Computed properties of Sc2MnS3 (Immm)

Sc2MnS3 was built from ScS (Fm-3m) by replacing 33.3% of the Sc by Mn in an ordered pattern.

PBEsol: plane-wave DFT (VASP), gave the structure
PET-OMat-S: machine-learned potential, relaxed for itself

Computing times, on virtual CPUs of a shared server
Method | k-points | One run
PBEsol (VASP) | 10×10×10 | 5.1 min on 2 CPUs
r2SCAN (VASP) | 10×10×10 | 6.9 min on 4 CPUs
PET-OMat-S | n/a | under 1 s on 1 CPU
One run is the wall time to compute the 6-atom cell from scratch, at fixed geometry with those k-points, plus any analysis of its bands, orbitals and charges, which differs between methods.

The formation energy's elemental references include antiferromagnetic fcc Mn and the S8 molecule. The plasma energy is the unscreened one, from the bands' slopes on the Fermi surface, which was sampled on a fine grid of its own, and not on the k-mesh. It is not the plasmon's energy, which is shifted by transitions between bands. Among metals that have been measured, Drude fits to optical data mostly come within 10% of such values for simple and noble metals. They are up to about 40% lower for transition metals and their compounds, and lower still for strongly correlated ones. The mean over directions is a root mean square. Bulk Sc2MnS3 was computed with parallel spins. At its relaxed geometry under PBEsol, the lower of two antiparallel starts ends about 55 meV per magnetic atom lower, so the moment, gap and stability given are not the ground state's.

data_Sc2MnS3
_symmetry_space_group_name_H-M 'Immm'
_symmetry_Int_Tables_number 71
_cell_length_a 3.611
_cell_length_b 5.123
_cell_length_c 10.893
_cell_angle_alpha 90
_cell_angle_beta 90
_cell_angle_gamma 90
loop_
_atom_site_label
_atom_site_fract_x
_atom_site_fract_y
_atom_site_fract_z
S1 0 0 0.3374
S2 0 0 0
Mn1 0 0.5 0
Sc1 0.5 0 0.1647

Method | Formation energy (eV/atom) | Spin moment per atom (μB) | Volume per atom (Å³) | Drude plasma energy (mean over directions), in eV
PBEsol | −1.490 | 0.69 | 16.79 | 4.69
PET-OMat-S | −1.437 | n/a | 17.51 | n/a

It has no band gap in PBEsol, and the states at the Fermi level are mainly Sc d and Mn d.

At 0 K, PET-OMat-S finds it unstable, with imaginary vibration at the zone centre (down to 26i cm⁻¹). Its PBEsol energy of mixing from ScS and MnS in the Fm-3m structure is −3 meV/atom.